Orthorhombic BaAg2ZnGe from first principles

This crystal was built from BaAg2ZnSn (Imm2) by replacing Sn by Si, then replacing Si by Ge.

How was it computed?
r2SCAN: meta-GGA DFT (our DFT code), gave the structure
HSE06: hybrid DFT (our DFT code), relaxed for itself
PBEsol: plane-wave DFT (our DFT code), relaxed for itself
PET-OMat-S: machine-learned potential, relaxed for itself

Computing times, on virtual CPUs of a shared AMD EPYC server
Method | k-points | One run
r2SCAN (our DFT code) | 8×8×8 | 90 s on 1 CPU
r2SCAN (GPAW) | 8×8×8 | not given
PBEsol (our DFT code) | 8×8×8 | 54 s on 1 CPU
M11-L (VASP) | 8×8×8 | not given
r2SCAN+SOC (our DFT code) | 8×8×8 | 90 s on 2 CPUs
HSEsol (our DFT code) | 8×8×8 | 53 s on 8 CPUs
HSE06 (our DFT code) | 8×8×8 | 53 s on 8 CPUs
PET-OMat-S | n/a | under 1 s on 1 CPU
One run is the wall time to compute the 5-atom cell from scratch, at fixed geometry with those k-points, plus any analysis of its bands, orbitals and charges, which differs between methods.

HSE06 tends to make a metal's bands too wide and its moments too large, so a GGA is often nearer to measurement. The density of states is a broadened average over interpolated bands, and can be 20% or more from the value at the Fermi level itself. The k-mesh alone can make changes of about 3% in the density of states, so its trend here is hardly resolved.

What does the calculation predict?
Property | r2SCAN | HSE06 | PBEsol | PET-OMat-S
Formation energy (eV/atom) | −0.253 | −0.228 | −0.244 | −0.237
Volume per atom (Å³) | 23.19 | 23.73 | 22.38 | 24.05
Bulk modulus (GPa) | n/a | n/a | n/a | 50
Density of states within 0.4 eV of E_F (states/eV per atom) | 0.33 | 0.30 | 0.37 | n/a

It has no band gap in r2SCAN. It has none in HSEsol or HSE06 either.

What is known of its stability?
At 0 K, PET-OMat-S finds no imaginary vibration in a supercell of 40 atoms.

Where are the atoms?
data_BaAg2ZnGe
_symmetry_space_group_name_H-M 'Imm2'
_symmetry_Int_Tables_number 44
_cell_length_a 4.592
_cell_length_b 4.7
_cell_length_c 10.749
_cell_angle_alpha 90
_cell_angle_beta 90
_cell_angle_gamma 90
loop_
_atom_site_label
_atom_site_fract_x
_atom_site_fract_y
_atom_site_fract_z
Zn1 0 0 0.3713
Ag1 0 0 0.6191
Ag2 0 0.5 0.2609
Ge1 0.5 0 0.2516
Ba1 0 0 0.0026